Relaxed structures: CoFe

A uniaxial stress strained CoFe along [110]. Positive strain is tensile. The atoms and the rest of the lattice relaxed, so that the only stress is the imposed one.

CoFe (Pm-3m), -1% uniaxial strain along [110], spin-polarized, relaxed in PBE (VASP):
{"group": "Cmmm", "cell": {"a": 3.978, "b": 4.015, "c": 2.861}, "sites": [["Co", "2c", 0, 0.5, 0.5], ["Fe", "2a", 0, 0, 0]]}

CoFe (Pm-3m), -1% uniaxial strain along [110], spin-polarized, relaxed in PBEsol (GPAW):
{"group": "Cmmm", "cell": {"a": 3.932, "b": 3.966, "c": 2.83}, "sites": [["Co", "2c", 0, 0.5, 0.5], ["Fe", "2a", 0, 0, 0]]}

CoFe (Pm-3m), -1% uniaxial strain along [110], spin-polarized, relaxed in RPBE (SIESTA):
{"group": "Cmmm", "cell": {"a": 4.028, "b": 4.078, "c": 2.895}, "sites": [["Co", "2c", 0, 0.5, 0.5], ["Fe", "2a", 0, 0, 0]]}

CoFe (Pm-3m), -2% uniaxial strain along [110], spin-polarized, relaxed in PBE (VASP):
{"group": "Cmmm", "cell": {"a": 3.938, "b": 4.011, "c": 2.882}, "sites": [["Co", "2c", 0, 0.5, 0.5], ["Fe", "2a", 0, 0, 0]]}

CoFe (Pm-3m), -2% uniaxial strain along [110], spin-polarized, relaxed in RPBE (SIESTA):
{"group": "Cmmm", "cell": {"a": 3.987, "b": 4.088, "c": 2.909}, "sites": [["Co", "2c", 0, 0.5, 0.5], ["Fe", "2a", 0, 0, 0]]}

CoFe (Pm-3m), -3% uniaxial strain along [110], spin-polarized, relaxed in PBE (VASP):
{"group": "Cmmm", "cell": {"a": 3.898, "b": 4.006, "c": 2.905}, "sites": [["Co", "2c", 0, 0.5, 0.5], ["Fe", "2a", 0, 0, 0]]}

CoFe (Pm-3m), -3% uniaxial strain along [110], spin-polarized, relaxed in PBEsol (GPAW):
{"group": "Cmmm", "cell": {"a": 3.853, "b": 3.955, "c": 2.877}, "sites": [["Co", "2c", 0, 0.5, 0.5], ["Fe", "2a", 0, 0, 0]]}

CoFe (Pm-3m), -3% uniaxial strain along [110], spin-polarized, relaxed in r2SCAN (VASP):
{"group": "Cmmm", "cell": {"a": 3.892, "b": 4.017, "c": 2.878}, "sites": [["Co", "2c", 0, 0.5, 0.5], ["Fe", "2a", 0, 0, 0]]}

CoFe (Pm-3m), -3% uniaxial strain along [110], spin-polarized, relaxed in RPBE (SIESTA):
{"group": "Cmmm", "cell": {"a": 3.947, "b": 4.07, "c": 2.94}, "sites": [["Co", "2c", 0, 0.5, 0.5], ["Fe", "2a", 0, 0, 0]]}

CoFe (Pm-3m), -3% uniaxial strain along [110], other dimensions held, spin-polarized, relaxed in PBE (VASP):
{"group": "Cmmm", "cell": {"a": 3.898, "b": 4.019, "c": 2.842}, "sites": [["Co", "2c", 0, 0.5, 0.5], ["Fe", "2a", 0, 0, 0]]}

CoFe (Pm-3m), -3% uniaxial strain along [110], other dimensions held, spin-polarized, relaxed in PBEsol (GPAW):
{"group": "Cmmm", "cell": {"a": 3.853, "b": 3.972, "c": 2.809}, "sites": [["Co", "2c", 0, 0.5, 0.5], ["Fe", "2a", 0, 0, 0]]}

CoFe (Pm-3m), -3% uniaxial strain along [110], other dimensions held, spin-polarized, relaxed in RPBE (SIESTA):
{"group": "Cmmm", "cell": {"a": 3.947, "b": 4.069, "c": 2.877}, "sites": [["Co", "2c", 0, 0.5, 0.5], ["Fe", "2a", 0, 0, 0]]}
